Relaxed structures: TaTe4

In TaTe4, every Ta atom was replaced by V or Nb. Each began in the structure of TaTe4, and the atoms and the lattice relaxed within its symmetry.

TaTe4 (P4/mcc), relaxed in LDA (GPAW):
{"group": "P4/mcc", "cell": {"a": 6.432, "c": 6.707}, "sites": [["Ta", "2a", 0, 0, 0.25], ["Te", "8m", 0.1457, 0.3251, 0]]}

TaTe4 (P4/mcc), relaxed in optPBE-vdW (VASP):
{"group": "P4/mcc", "cell": {"a": 6.673, "c": 6.934}, "sites": [["Ta", "2a", 0, 0, 0.25], ["Te", "8m", 0.1418, 0.322, 0]]}

VTe4 (P4/mcc), relaxed in r2SCAN (VASP):
{"group": "P4/mcc", "cell": {"a": 6.503, "c": 6.839}, "sites": [["Te", "8m", 0.1379, 0.3139, 0], ["V", "2a", 0, 0, 0.25]]}

VTe4 (P4/mcc), relaxed in PBEsol (VASP):
{"group": "P4/mcc", "cell": {"a": 6.402, "c": 6.613}, "sites": [["Te", "8m", 0.1438, 0.3171, 0], ["V", "2a", 0, 0, 0.25]]}

VTe4 (P4/mcc), relaxed in optPBE-vdW (VASP):
{"group": "P4/mcc", "cell": {"a": 6.554, "c": 6.833}, "sites": [["Te", "8m", 0.1412, 0.3153, 0], ["V", "2a", 0, 0, 0.25]]}

NbTe4 (P4/mcc), relaxed in LDA (GPAW):
{"group": "P4/mcc", "cell": {"a": 6.419, "c": 6.691}, "sites": [["Nb", "2a", 0, 0, 0.25], ["Te", "8m", 0.1464, 0.3264, 0]]}

NbTe4 (P4/mcc), relaxed in optPBE-vdW (VASP):
{"group": "P4/mcc", "cell": {"a": 6.657, "c": 6.939}, "sites": [["Nb", "2a", 0, 0, 0.25], ["Te", "8m", 0.1423, 0.3235, 0]]}

VTe4 (P4/mcc), held on the lattice of TaTe4, relaxed in r2SCAN (VASP):
{"group": "P4/mcc", "cell": {"a": 6.615, "c": 6.921}, "sites": [["Te", "8m", 0.133, 0.3098, 0], ["V", "2a", 0, 0, 0.25]]}

VTe4 (P4/mcc), held on the lattice of TaTe4, relaxed in PBEsol (VASP):
{"group": "P4/mcc", "cell": {"a": 6.502, "c": 6.788}, "sites": [["Te", "8m", 0.1382, 0.3122, 0], ["V", "2a", 0, 0, 0.25]]}

VTe4 (P4/mcc), held on the lattice of TaTe4, relaxed in optPBE-vdW (VASP):
{"group": "P4/mcc", "cell": {"a": 6.665, "c": 6.933}, "sites": [["Te", "8m", 0.1362, 0.3111, 0], ["V", "2a", 0, 0, 0.25]]}
